Relaxed structures: AgInHfS3

Films of AgInHfS3 with (110) faces were cut to different thicknesses. Each has the bulk's composition, and bare surfaces. Indices refer to the conventional cell of the ordered crystal (Cmcm). The in-plane lattice was held at the bulk's, and all atoms relaxed.

AgInHfS3 (Cmcm), relaxed in r2SCAN (VASP):
{"group": "Cmcm", "cell": {"a": 3.637, "b": 15.293, "c": 10.005}, "sites": [["Ag", "4c", 0, 0.3087, 0.75], ["Hf", "4a", 0, 0, 0], ["In", "4c", 0, 0.3325, 0.25], ["S", "4c", 0, 0.0402, 0.75], ["S", "8f", 0, 0.3872, 0.5318]]}

The (110) surface of AgInHfS3 (Cmcm), 3.5 Å film, relaxed in r2SCAN (VASP):
12
Lattice="10.0044 0 0 0 7.8605 0 0 0 15.6896" pbc="T T F"
S 5.156 6.674 6.595
S 9.85 6.674 6.595
Ag 7.503 6.24 7.109
In 2.501 5.693 7.156
S 7.503 1.332 7.691
Hf 0 0.851 7.845
Hf 5.002 0.851 7.845
S 2.501 0.37 7.998
In 7.503 3.87 8.534
Ag 2.501 3.322 8.581
S 0.154 2.889 9.095
S 4.848 2.889 9.095

The (110) surface of AgInHfS3 (Cmcm), 3.5 Å film, relaxed in PBEsol (VASP):
12
Lattice="9.9339 0 0 0 7.7275 0 0 0 15.6896" pbc="T T F"
S 5.115 6.378 6.848
S 9.786 6.378 6.848
In 2.483 5.446 7.282
Ag 7.45 6.554 7.382
S 7.45 1.426 7.507
Hf 0 0.836 7.845
Hf 4.967 0.836 7.845
S 2.483 0.247 8.182
Ag 2.483 2.846 8.307
In 7.45 3.955 8.407
S 0.148 3.023 8.842
S 4.819 3.023 8.842

The (110) surface of AgInHfS3 (Cmcm), 7.0 Å film, relaxed in r2SCAN (VASP):
24
Lattice="10.0044 0 0 0 7.8605 0 0 0 19.1865" pbc="T T F"
S 5.235 6.586 6.49
S 9.772 6.586 6.49
In 2.501 5.694 6.843
Ag 7.503 6.032 7.126
S 7.503 1.457 7.572
S 2.501 0.345 7.868
Hf 5.126 0.521 8.015
Hf 9.881 0.521 8.015
In 7.503 3.67 8.927
S 0.316 2.93 8.951
S 4.687 2.93 8.951
Ag 2.501 4.185 9.222
Ag 7.503 6.228 9.965
S 5.318 7.484 10.235
S 9.689 7.484 10.235
In 2.501 6.743 10.259
Hf 0.124 2.031 11.172
Hf 4.878 2.031 11.172
S 7.503 2.207 11.318
S 2.501 1.096 11.614
Ag 2.501 4.381 12.06
In 7.503 4.719 12.343
S 0.232 3.827 12.696
S 4.77 3.827 12.696

The (110) surface of AgInHfS3 (Cmcm), 7.0 Å film, relaxed in PBEsol (VASP):
24
Lattice="9.9339 0 0 0 7.7275 0 0 0 19.1865" pbc="T T F"
S 5.159 6.398 6.526
S 9.742 6.398 6.526
In 2.483 5.555 6.964
Ag 7.45 6.115 7.089
S 7.45 1.42 7.591
S 2.483 0.345 7.904
Hf 5.096 0.484 8.047
Hf 9.805 0.484 8.047
S 0.295 2.897 8.909
S 4.672 2.897 8.909
In 7.45 3.678 8.91
Ag 2.483 3.991 9.273
Ag 7.45 6.246 9.913
In 2.483 6.559 10.276
S 5.262 7.34 10.278
S 9.639 7.34 10.278
Hf 0.129 2.026 11.14
Hf 4.838 2.026 11.14
S 7.45 2.165 11.283
S 2.483 1.09 11.595
Ag 2.483 4.122 12.098
In 7.45 4.682 12.222
S 0.192 3.839 12.661
S 4.775 3.839 12.661

The (110) surface of AgInHfS3 (Cmcm), 10.5 Å film, relaxed in r2SCAN (VASP):
36
Lattice="10.0044 0 0 0 7.8605 0 0 0 22.6834" pbc="T T F"
S 5.225 6.577 6.455
S 9.781 6.577 6.455
In 2.501 5.643 6.86
Ag 7.503 6 7.178
S 7.503 1.407 7.517
S 2.501 0.304 7.865
Hf 5.133 0.51 7.995
Hf 9.874 0.51 7.995
In 7.503 3.613 8.839
S 0.293 2.798 9.086
S 4.709 2.798 9.086
Ag 2.501 4.004 9.172
Ag 7.503 6.057 10.084
In 2.501 6.648 10.129
S 5.346 7.335 10.158
S 9.66 7.335 10.158
S 7.503 2.302 11.22
Hf 0 1.702 11.342
Hf 5.002 1.702 11.342
S 2.501 1.101 11.463
S 0.344 3.929 12.526
S 4.658 3.929 12.526
In 7.503 4.616 12.554
Ag 2.501 5.207 12.6
Ag 7.503 7.26 13.511
S 5.295 0.606 13.598
S 9.712 0.606 13.598
In 2.501 7.651 13.844
Hf 0.13 2.894 14.689
Hf 4.872 2.894 14.689
S 7.503 3.099 14.819
S 2.501 1.997 15.166
Ag 2.501 5.264 15.505
In 7.503 5.621 15.824
S 0.223 4.687 16.228
S 4.779 4.687 16.228

The (110) surface of AgInHfS3 (Cmcm), 10.5 Å film, relaxed in PBEsol (VASP):
36
Lattice="9.9339 0 0 0 7.7275 0 0 0 22.6834" pbc="T T F"
S 5.165 6.383 6.511
S 9.736 6.383 6.511
In 2.483 5.502 6.965
Ag 7.45 6.008 7.193
S 7.45 1.354 7.562
S 2.483 0.295 7.913
Hf 5.099 0.46 8.05
Hf 9.801 0.46 8.05
In 7.45 3.584 8.856
S 0.281 2.755 9.086
S 4.686 2.755 9.086
Ag 2.483 3.838 9.211
Ag 7.45 6.026 10.07
In 2.483 6.484 10.169
S 5.287 7.156 10.21
S 9.614 7.156 10.21
S 7.45 2.256 11.219
Hf 0 1.673 11.342
Hf 4.967 1.673 11.342
S 2.483 1.09 11.464
S 0.32 3.918 12.474
S 4.647 3.918 12.474
In 7.45 4.59 12.515
Ag 2.483 5.047 12.613
Ag 7.45 7.235 13.473
S 5.248 0.591 13.598
S 9.653 0.591 13.598
In 2.483 7.489 13.827
Hf 0.132 2.886 14.634
Hf 4.835 2.886 14.634
S 7.45 3.051 14.77
S 2.483 1.992 15.122
Ag 2.483 5.065 15.491
In 7.45 5.571 15.719
S 0.198 4.69 16.173
S 4.769 4.69 16.173
